Relaxed structures: HfAuGa

Biaxial strain was applied to HfAuGa in the (001) plane. Positive strain is tensile. The atoms and the rest of the lattice relaxed, so that the only stress is the imposed one.

HfAuGa (F-43m), relaxed in TM (VASP):
{"group": "F-43m", "cell": {"a": 6.184}, "sites": [["Au", "4c", 0.25, 0.25, 0.25], ["Ga", "4b", 0, 0, 0.5], ["Hf", "4a", 0, 0, 0]]}

HfAuGa (F-43m), +1% biaxial strain in the (001) plane, relaxed in r2SCAN (VASP):
{"group": "I-4m2", "cell": {"a": 4.437, "c": 6.141}, "sites": [["Au", "2d", 0, 0.5, 0.75], ["Ga", "2b", 0, 0, 0.5], ["Hf", "2a", 0, 0, 0]]}

HfAuGa (F-43m), +1% biaxial strain in the (001) plane, relaxed in PBEsol (Quantum ESPRESSO):
{"group": "I-4m2", "cell": {"a": 4.426, "c": 6.126}, "sites": [["Au", "2d", 0, 0.5, 0.75], ["Ga", "2b", 0, 0, 0.5], ["Hf", "2a", 0, 0, 0]]}

HfAuGa (F-43m), +1% biaxial strain in the (001) plane, relaxed in TM (VASP):
{"group": "I-4m2", "cell": {"a": 4.416, "c": 6.116}, "sites": [["Au", "2c", 0, 0.5, 0.25], ["Ga", "2b", 0, 0, 0.5], ["Hf", "2a", 0, 0, 0]]}

HfAuGa (F-43m), +2% biaxial strain in the (001) plane, relaxed in r2SCAN (VASP):
{"group": "I-4m2", "cell": {"a": 4.481, "c": 6.074}, "sites": [["Au", "2d", 0, 0.5, 0.75], ["Ga", "2b", 0, 0, 0.5], ["Hf", "2a", 0, 0, 0]]}

HfAuGa (F-43m), +2% biaxial strain in the (001) plane, relaxed in PBEsol (Quantum ESPRESSO):
{"group": "I-4m2", "cell": {"a": 4.47, "c": 6.058}, "sites": [["Au", "2d", 0, 0.5, 0.75], ["Ga", "2b", 0, 0, 0.5], ["Hf", "2a", 0, 0, 0]]}

HfAuGa (F-43m), +2% biaxial strain in the (001) plane, relaxed in TM (VASP):
{"group": "I-4m2", "cell": {"a": 4.46, "c": 6.037}, "sites": [["Au", "2d", 0, 0.5, 0.75], ["Ga", "2b", 0, 0, 0.5], ["Hf", "2a", 0, 0, 0]]}

HfAuGa (F-43m), +3% biaxial strain in the (001) plane, relaxed in r2SCAN (VASP):
{"group": "I-4m2", "cell": {"a": 4.525, "c": 6.01}, "sites": [["Au", "2c", 0, 0.5, 0.25], ["Ga", "2b", 0, 0, 0.5], ["Hf", "2a", 0, 0, 0]]}

HfAuGa (F-43m), +3% biaxial strain in the (001) plane, relaxed in PBEsol (Quantum ESPRESSO):
{"group": "I-4m2", "cell": {"a": 4.514, "c": 5.995}, "sites": [["Au", "2d", 0, 0.5, 0.75], ["Ga", "2b", 0, 0, 0.5], ["Hf", "2a", 0, 0, 0]]}

HfAuGa (F-43m), +3% biaxial strain in the (001) plane, relaxed in TM (VASP):
{"group": "I-4m2", "cell": {"a": 4.503, "c": 5.964}, "sites": [["Au", "2d", 0, 0.5, 0.75], ["Ga", "2b", 0, 0, 0.5], ["Hf", "2a", 0, 0, 0]]}

HfAuGa (F-43m), +3% biaxial strain in the (001) plane, other dimensions held, relaxed in r2SCAN (VASP):
{"group": "I-4m2", "cell": {"a": 4.525, "c": 6.213}, "sites": [["Au", "2c", 0, 0.5, 0.25], ["Ga", "2b", 0, 0, 0.5], ["Hf", "2a", 0, 0, 0]]}

HfAuGa (F-43m), +3% biaxial strain in the (001) plane, other dimensions held, relaxed in PBEsol (Quantum ESPRESSO):
{"group": "I-4m2", "cell": {"a": 4.514, "c": 6.198}, "sites": [["Au", "2d", 0, 0.5, 0.75], ["Ga", "2b", 0, 0, 0.5], ["Hf", "2a", 0, 0, 0]]}

HfAuGa (F-43m), +3% biaxial strain in the (001) plane, other dimensions held, relaxed in TM (VASP):
{"group": "I-4m2", "cell": {"a": 4.503, "c": 6.183}, "sites": [["Au", "2d", 0, 0.5, 0.75], ["Ga", "2b", 0, 0, 0.5], ["Hf", "2a", 0, 0, 0]]}
